Monoclinic LiFe3F7 from first principles

The starting structure is that of NaCu3F7 (C2/c), with Cu replaced by Fe, and Na replaced by Li.

Method
VASP relaxed the atoms and the lattice in PBE+U, with PBE PAW potentials (Li_sv, F, Fe_pv), a 520 eV cutoff, Gaussian smearing of 0.05 eV, U = 5.3 eV on Fe d and 4×4×4 k-points along the computed cell's own vectors. r2SCAN was run once at that geometry, with no U, from the same starting spins. The spins are collinear and spin–orbit coupling is left out, so no moment has an orbital part. An atom's moment is the part within a sphere round it, so the atoms' moments needn't add up to the cell's. In a test, such moments on V to Ni lay typically 0.2 to 0.4 μB from measured ordered moments. In a test, a search of spin orders like the one below ended with antiparallel spins for three in four known antiferromagnets, and with parallel ones for seven in eight ferromagnets.

Computing times, on virtual CPUs of a shared server
Method | k-points | Work | Runs | Total CPU time
PBE+U (VASP) | 4×4×4 | 1 cell of 22 atoms, relaxed | 7 | 45 h
r2SCAN (VASP) | 4×4×4 | 1 cell of 22 atoms, fixed geometry | 1 | 7.3 h
A total includes any relaxation, mostly from another method's geometry, and further runs for band edges, spin states, other properties or references, whose cells and meshes can differ.

A machine-learned potential finds that the relaxed structure, once disturbed, distorts and gains about 38 meV per atom or more. The PBE+U formation energy is against the pure elements, each relaxed by the same method but with no U on Fe. It includes the fitted corrections of Wang et al. (2021) that the Materials Project uses: −0.462 eV for each F and −2.256 eV for each Fe. In a test on known compounds, such values lay typically 0.05 eV per atom from measured enthalpies, and over 0.18 in one case of ten. It doesn't show whether the crystal is stable against other compounds.

Structure
The crystal is monoclinic (C2/c). Its 22-atom cell in JSON:
{"lattice_angstrom": [[6.2397, -3.5861, -0.3483], [6.2397, 3.5861, -0.3483], [-3.9922, 0.0, 6.3758]], "species": ["Li", "Li", "F", "F", "F", "F", "F", "F", "F", "F", "F", "F", "F", "F", "F", "F", "Fe", "Fe", "Fe", "Fe", "Fe", "Fe"], "fractional": [[0.5, 0.5, 0.0], [0.5, 0.5, 0.5], [0.8829, 0.1171, 0.25], [0.1171, 0.8829, 0.75], [0.3634, 0.3319, 0.1291], [0.6681, 0.6366, 0.3709], [0.6366, 0.6681, 0.8709], [0.3319, 0.3634, 0.6291], [0.3555, 0.9782, 0.1702], [0.0218, 0.6445, 0.3298], [0.1457, 0.6744, 0.9905], [0.3256, 0.8543, 0.5095], [0.8543, 0.3256, 0.0095], [0.6744, 0.1457, 0.4905], [0.9782, 0.3555, 0.6702], [0.6445, 0.0218, 0.8298], [0.5, 0.0, 0.5], [0.0, 0.5, 0.0], [0.0, 0.0, 0.5], [0.0, 0.0, 0.0], [0.0, 0.5, 0.5], [0.5, 0.0, 0.0]]}

Spin moments in μB, in the same order of atoms:
PBE+U: 0.00 0.00 −0.01 −0.01 −0.01 −0.01 −0.01 −0.01 −0.02 0.01 0.00 0.05 0.00 0.05 0.01 −0.02 3.79 3.78 3.78 −3.77 −3.78 −3.78
r2SCAN: 0.00 0.00 −0.01 −0.01 −0.02 −0.02 −0.02 −0.02 −0.03 0.02 −0.01 0.08 −0.01 0.08 0.02 −0.03 3.71 3.70 3.70 −3.70 −3.70 −3.69

Results
Net spin moment of the 22-atom cell: PBE+U gives 0.00 μB, r2SCAN gives 0.00 μB
Formation energy: PBE+U gives −2.599 eV/atom
Volume: PBE+U gives 12.52 Å³ per atom

In PBE+U the state given has antiparallel spins that cancel, and a gap at the computed k-points. Its spins started with sizes of 5 μB on Fe. The crystal was first relaxed from a start with parallel spins, and two other patterns of signs were then tried at that geometry. The lower lay 8 meV per atom of Fe below the first state, so it was relaxed in its turn and is the one given. The first had parallel spins, with a net moment of 24.00 μB for this cell. So small a difference leaves the true order open. The relaxation kept the symmetry of the atoms and their starting spins. Any distortions of under 0.02 Å were then averaged out.